Relaxed structures: Ba2LaNbO6

In Ba2LaNbO6, a fraction x of the Ba atoms was replaced by Sr. Every composition used one cell of 10 atoms with 2 of these sites, and the atoms and the lattice relaxed.

Ba2LaNbO6 (C2/m), relaxed in rev-vdW-DF2 (VASP):
{"group": "C2/m", "cell": {"a": 10.502, "b": 6.075, "c": 6.168, "beta": 125.13}, "sites": [["Ba", "4i", 0.2477, 0, 0.7402], ["La", "2a", 0, 0, 0], ["Nb", "2d", 0, 0.5, 0.5], ["O", "4i", 0.2267, 0.5, 0.8026], ["O", "8j", 0.0423, 0.2678, 0.317]]}

Ba2LaNbO6 (C2/m), relaxed in HISS (our DFT code):
{"group": "C2/m", "cell": {"a": 10.473, "b": 6.062, "c": 6.133, "beta": 125.09}, "sites": [["Ba", "4i", 0.2477, 0, 0.7404], ["La", "2a", 0, 0, 0], ["Nb", "2d", 0, 0.5, 0.5], ["O", "4i", 0.2255, 0.5, 0.7969], ["O", "8j", 0.0396, 0.2696, 0.3153]]}

BaSrLaNbO6 (Cm), unstable to distortion according to a learned potential, relaxed in rev-vdW-DF2 (VASP):
{"group": "Cm", "cell": {"a": 10.342, "b": 6.027, "c": 6.096, "beta": 124.68}, "sites": [["Ba", "2a", 0.2542, 0.5, 0.2616], ["La", "2a", 0.0027, 0, 0.9999], ["Nb", "2a", 0.0005, 0.5, 0.5001], ["O", "2a", 0.2263, 0.5, 0.8067], ["O", "2a", 0.2765, 0, 0.1702], ["O", "4b", 0.0512, 0.2571, 0.3375], ["O", "4b", 0.4448, 0.2246, 0.68], ["Sr", "2a", 0.2477, 0, 0.7266]]}

BaSrLaNbO6 (Cm), unstable to distortion according to a learned potential, relaxed in r2SCAN+D3(BJ)-ATM (our DFT code):
{"group": "Cm", "cell": {"a": 10.332, "b": 6.022, "c": 6.086, "beta": 124.69}, "sites": [["Ba", "2a", 0.2543, 0.5, 0.2611], ["La", "2a", 0.0028, 0, 0.9998], ["Nb", "2a", 0.0006, 0.5, 0.5002], ["O", "2a", 0.2259, 0.5, 0.8048], ["O", "2a", 0.277, 0, 0.1708], ["O", "4b", 0.0506, 0.2571, 0.338], ["O", "4b", 0.4452, 0.2236, 0.6805], ["Sr", "2a", 0.2478, 0, 0.7264]]}

BaSrLaNbO6 (Cm), unstable to distortion according to a learned potential, relaxed in HISS (our DFT code):
{"group": "Cm", "cell": {"a": 10.304, "b": 6.012, "c": 6.059, "beta": 124.62}, "sites": [["Ba", "2a", 0.2455, 0, 0.7381], ["La", "2a", 0.4975, 0.5, 0.0003], ["Nb", "2a", 0.4993, 0, 0.4995], ["O", "2a", 0.2224, 0.5, 0.8258], ["O", "2a", 0.2754, 0, 0.1971], ["O", "4b", 0.0537, 0.2771, 0.3197], ["O", "4b", 0.4502, 0.241, 0.6628], ["Sr", "2a", 0.2521, 0.5, 0.2742]]}

Sr2LaNbO6 (C2/m), unstable to distortion according to a learned potential, relaxed in rev-vdW-DF2 (VASP):
{"group": "C2/m", "cell": {"a": 10.192, "b": 5.963, "c": 6.022, "beta": 124.03}, "sites": [["La", "2a", 0, 0, 0], ["Nb", "2d", 0, 0.5, 0.5], ["O", "4i", 0.2228, 0.5, 0.8313], ["O", "8j", 0.0632, 0.2653, 0.3386], ["Sr", "4i", 0.2455, 0, 0.7243]]}
